Monoclinic SrTiN2O8 from first principles

SrTiN2O8 was derived from SrTiP2O8 (C2/c) by replacing P by N.

Method
r2SCAN: meta-GGA DFT (VASP), gave the structure
HSE06: hybrid DFT (VASP), at the r2SCAN geometry
PBEsol: plane-wave DFT (GPAW), relaxed for itself

Computing times, on virtual CPUs of a shared Intel Xeon server
Method | k-points | One run
r2SCAN (VASP) | 5×5×3 | not given
PBEsol (GPAW) | 5×5×3 | 5.6 min on 8 CPUs
HSE06 (VASP) | 3×3×2 | not given
One run is the wall time to compute the 24-atom cell from scratch, at fixed geometry with those k-points, plus any analysis of its bands, orbitals and charges, which differs between methods.

Properties
Property | r2SCAN | HSE06 | PBEsol
Band gap (eV) | 2.50 | 3.76 | 2.22
Formation energy (eV/atom) | −1.324 | n/a | −1.311
Volume per atom (Å³) | 11.51 | n/a | 11.41
Harmonic-mean hole mass (m_e) | 1.62 | n/a | 1.52

In r2SCAN the gap is nearly direct; the valence edge is mainly O p; the conduction edge is mainly Ti d.

Stability
At 0 K, the machine-learned potential SevenNet-0+D3(BJ) finds no imaginary vibration at the zone centre.

Structure
data_SrTiN2O8
_symmetry_space_group_name_H-M 'C2/c'
_symmetry_Int_Tables_number 15
_cell_length_a 16.269
_cell_length_b 4.826
_cell_length_c 7.771
_cell_angle_alpha 90
_cell_angle_beta 115.07
_cell_angle_gamma 90
loop_
_atom_site_label
_atom_site_fract_x
_atom_site_fract_y
_atom_site_fract_z
O1 0.0617 0.2894 0.1183
O2 0.1435 0.0173 0.8367
O3 0.3369 0.0604 0.5987
O4 0.2107 0.242 0.196
N1 0.1434 0.2404 0.2543
Ti1 0.25 0.25 0
Sr1 0 0.697 0.25

Sr has 8 O at 2.54 to 2.71 Å; Ti has 6 O at 1.88 to 2.00 Å; N has 4 O at 1.32 to 1.42 Å.